Mn3Fe6Co2Ni4 (P-1)

This crystal was built from MnFe2Co2 (R-3m; itself made from Fe by substitution) by replacing 66.7% of the Co by Ni in an ordered pattern.

How was it computed?
PBEsol: plane-wave DFT, gave the structure
PET-OMat-S: machine-learned potential, relaxed for itself
r2SCAN: meta-GGA DFT, relaxed for itself

Computing times, on virtual CPUs of a shared AMD EPYC server
Method | k-points | One run
PBEsol | 9×9×3 | 3.7 min on 4 CPUs
r2SCAN | 9×9×3 | 2 min on 4 CPUs
PET-OMat-S | n/a | under 1 s on 1 CPU
One run is the wall time to compute the 15-atom cell from scratch, at fixed geometry with those k-points, plus any analysis of its bands, orbitals and charges, which differs between methods.

The formation energy's elemental references include antiferromagnetic fcc Mn. The spins were started parallel, and another order may lie lower.

What does the calculation predict?
Formation energy (eV/atom): PET-OMat-S gives 0.034
Spin moment per atom (μB): r2SCAN gives 2.23
Volume per atom (Å³): PET-OMat-S gives 10.82
Bulk modulus (GPa): PET-OMat-S gives 90

The force field MEAM disagrees on the bulk modulus, giving 175 GPa. The hybrid HSE06 in a DFT program has no result, as its electronic state failed the program's own checks.

What is known of its stability?
At 0 K, PET-OMat-S finds no imaginary vibration at the zone centre. Its PBEsol energy of mixing from MnFe2Co2 and MnFe2Ni2 in the R-3m structure is −4 meV/atom.

Where are the atoms?
The crystal is triclinic (P-1). Its primitive cell in extended XYZ format, in Å:
15
Lattice="0.001 4.223 0.0023 -3.659 2.1106 0.0003 -1.2173 0.7088 10.0104" pbc="T T T"
Mn -1.22 4.931 10.009
Mn -1.219 2.111 0.001
Mn -2.435 4.223 0.005
Fe -1.218 3.528 8.032
Fe -2.434 1.41 8.032
Fe -3.653 3.525 8.029
Fe -2.437 5.627 1.983
Fe -3.662 3.517 1.983
Fe -1.222 3.521 1.98
Ni -1.217 2.112 6.014
Ni -3.66 2.116 6.014
Ni -2.439 2.819 3.998
Ni -3.655 4.926 3.999
Co -2.433 4.229 6.032
Co -1.222 4.926 3.982